Relaxed structures: Hf3PTe3

Films of Hf3PTe3 with (010) faces were cut to different thicknesses. Each has the bulk's composition, and bare surfaces. Indices refer to the conventional cell of the ordered crystal (P21/m). The in-plane lattice was held at the bulk's, and all atoms relaxed.

The (010) surface of Hf3PTe3 (P21/m), 3.8 Å film, relaxed in r2SCAN:
14
Lattice="11.1384 0.0303 0 0.0179 8.0248 0 0 0 14.9108" pbc="T T F"
Te 4.59 5.025 5.45
Te 9.29 5.176 5.622
P 4.179 1.095 6.705
Te 9.712 1.438 6.668
Hf 6.939 4.69 7.089
Hf 1.691 1.125 7.27
Hf 6.686 1.269 7.315
Hf 4.47 6.786 7.596
Hf 9.466 6.93 7.64
Hf 4.217 3.365 7.822
Te 1.444 6.617 8.243
P 6.977 6.96 8.206
Te 1.866 2.879 9.289
Te 6.567 3.031 9.461

The (010) surface of Hf3PTe3 (P21/m), 3.8 Å film, relaxed in PBEsol:
14
Lattice="10.9285 -0.0008 0 -0.0046 7.9443 0 0 0 14.9108" pbc="T T F"
Te 4.432 4.955 5.577
Te 9.111 5.141 5.606
P 4.111 1.027 6.589
Te 9.562 1.446 6.695
Hf 6.825 4.758 7.121
Hf 1.625 1.09 7.239
Hf 6.612 1.176 7.246
Hf 4.312 6.767 7.664
Hf 9.299 6.853 7.672
Hf 4.099 3.186 7.79
Te 1.362 6.497 8.216
P 6.812 6.916 8.322
Te 1.813 2.803 9.305
Te 6.492 2.988 9.334

The (010) surface of Hf3PTe3 (P21/m), 5.7 Å film, relaxed in r2SCAN:
21
Lattice="11.1384 0.0303 0 0.0179 8.0248 0 0 0 16.8216" pbc="T T F"
Te 9.39 5.277 5.982
Te 9.783 1 6.282
Te 4.147 4.977 6.275
P 4.274 0.976 6.485
Hf 6.827 0.89 6.817
Hf 6.825 5.25 6.839
Hf 1.786 0.959 6.935
Hf 4.393 2.784 8.411
Te 7.422 3.055 8.411
Te 1.462 3.256 8.411
Te 1.342 6.659 8.411
Hf 9.455 7.047 8.411
P 6.922 7.099 8.411
Hf 4.367 7.167 8.411
Hf 1.786 0.959 9.886
Hf 6.827 0.89 10.005
Hf 6.825 5.25 9.982
P 4.274 0.976 10.337
Te 9.783 1 10.539
Te 4.147 4.977 10.547
Te 9.39 5.277 10.839

The (010) surface of Hf3PTe3 (P21/m), 5.7 Å film, relaxed in PBEsol:
21
Lattice="10.9285 -0.0008 0 -0.0046 7.9443 0 0 0 16.8216" pbc="T T F"
Te 9.231 5.218 6.013
Te 9.641 0.983 6.295
Te 3.985 4.909 6.308
P 4.178 0.953 6.486
Hf 6.705 0.876 6.82
Hf 1.701 0.931 6.938
Hf 6.653 5.163 6.853
Hf 4.354 2.747 8.411
Te 7.39 3.01 8.411
Te 1.425 3.222 8.411
Te 1.291 6.535 8.411
Hf 9.286 6.947 8.411
P 6.767 7.011 8.411
Hf 4.23 7.09 8.411
Hf 1.701 0.931 9.884
Hf 6.705 0.876 10.002
Hf 6.653 5.163 9.969
P 4.178 0.953 10.336
Te 9.641 0.983 10.527
Te 3.985 4.909 10.514
Te 9.231 5.218 10.808

The (010) surface of Hf3PTe3 (P21/m), 7.6 Å film, relaxed in r2SCAN:
28
Lattice="11.1384 0.0303 0 0.0179 8.0248 0 0 0 18.7324" pbc="T T F"
Te 9.262 5.312 5.843
Te 9.889 1.113 6.159
Te 4.15 4.953 6.281
P 4.253 0.939 6.407
Hf 6.854 0.775 6.796
Hf 1.72 1.002 6.801
Hf 6.802 5.338 6.923
Hf 9.382 7.121 8.136
Hf 4.343 7.212 8.313
Hf 4.248 2.676 8.386
Te 7.166 3.027 8.416
Te 1.36 6.894 8.44
Te 1.387 3.045 8.542
P 6.895 7.135 8.588
P 4.262 0.92 10.144
Te 9.769 5.01 10.191
Te 9.796 1.161 10.292
Te 3.99 5.028 10.316
Hf 6.909 5.38 10.346
Hf 6.813 0.843 10.42
Hf 1.774 0.935 10.597
Hf 4.355 2.718 11.809
Hf 9.436 7.053 11.931
Hf 4.303 7.28 11.936
P 6.903 7.116 12.326
Te 7.006 3.102 12.452
Te 1.268 6.942 12.573
Te 1.895 2.743 12.89

The (010) surface of Hf3PTe3 (P21/m), 7.6 Å film, relaxed in PBEsol:
28
Lattice="10.9285 -0.0008 0 -0.0046 7.9443 0 0 0 18.7324" pbc="T T F"
Te 9.155 5.207 5.96
Te 9.67 1.095 6.235
Te 4.008 4.899 6.307
P 4.168 0.938 6.424
Hf 6.735 0.761 6.838
Hf 1.657 0.969 6.839
Hf 6.657 5.254 6.945
Hf 9.213 7.015 8.225
Hf 4.2 7.122 8.322
Hf 4.178 2.679 8.389
Te 7.091 2.989 8.446
Te 1.284 6.753 8.45
Te 1.327 3.054 8.521
P 6.731 7.029 8.606
P 4.193 0.915 10.127
Te 9.597 4.889 10.212
Te 9.64 1.191 10.282
Te 3.833 4.955 10.286
Hf 6.746 5.265 10.344
Hf 6.724 0.821 10.41
Hf 1.711 0.929 10.507
Hf 4.267 2.689 11.787
Hf 9.266 6.975 11.893
Hf 4.189 7.182 11.895
P 6.756 7.005 12.309
Te 6.916 3.045 12.426
Te 1.254 6.849 12.497
Te 1.769 2.737 12.772

The (010) surface of Hf3PTe3 (P21/m), 9.6 Å film, relaxed in r2SCAN:
35
Lattice="11.1384 0.0303 0 0.0179 8.0248 0 0 0 20.6432" pbc="T T F"
Te 9.347 5.217 5.877
Te 9.9 1.065 6.141
Te 4.148 4.974 6.325
P 4.257 0.95 6.392
Hf 6.866 0.739 6.722
Hf 1.731 0.931 6.786
Hf 6.827 5.443 6.798
Hf 9.449 7.081 8.159
Te 7.149 3.064 8.325
Hf 4.242 2.663 8.387
Te 1.398 3.074 8.41
Te 1.396 6.79 8.405
Hf 4.351 7.263 8.363
P 6.923 7.158 8.544
Hf 1.793 0.933 10.322
Hf 6.836 0.875 10.322
P 4.282 0.969 10.322
Te 9.798 1.016 10.322
Te 4.12 4.946 10.322
Te 9.765 5.101 10.322
Hf 6.959 5.448 10.322
P 6.923 7.158 12.1
Te 1.398 3.074 12.233
Te 1.396 6.79 12.239
Hf 4.242 2.663 12.256
Te 7.149 3.064 12.318
Hf 4.351 7.263 12.28
Hf 9.449 7.081 12.484
Hf 6.827 5.443 13.845
Hf 6.866 0.739 13.921
Hf 1.731 0.931 13.857
P 4.257 0.95 14.251
Te 4.148 4.974 14.318
Te 9.9 1.065 14.502
Te 9.347 5.217 14.766

The (010) surface of Hf3PTe3 (P21/m), 9.6 Å film, relaxed in PBEsol:
35
Lattice="10.9285 -0.0008 0 -0.0046 7.9443 0 0 0 20.6432" pbc="T T F"
Te 9.18 5.168 5.939
Te 9.702 1.057 6.21
P 4.183 0.927 6.438
Te 3.995 4.908 6.387
Hf 6.755 0.736 6.781
Hf 1.685 0.908 6.854
Hf 6.661 5.345 6.861
Hf 9.274 6.992 8.226
Hf 4.193 2.647 8.416
Te 7.115 3.025 8.362
Te 1.325 6.655 8.439
Hf 4.218 7.173 8.412
Te 1.349 3.056 8.456
P 6.763 7.059 8.577
Hf 1.728 0.897 10.322
Hf 6.714 0.859 10.322
P 4.197 0.959 10.322
Te 9.635 1.039 10.322
Te 3.949 4.877 10.322
Te 9.594 4.984 10.322
Hf 6.785 5.312 10.322
P 6.763 7.059 12.066
Hf 4.193 2.647 12.228
Te 1.349 3.056 12.187
Te 1.325 6.655 12.204
Hf 4.218 7.173 12.231
Te 7.115 3.025 12.281
Hf 9.274 6.992 12.417
Hf 1.685 0.908 13.789
Hf 6.661 5.345 13.782
Hf 6.755 0.736 13.862
P 4.183 0.927 14.205
Te 3.995 4.908 14.256
Te 9.702 1.057 14.433
Te 9.18 5.168 14.704
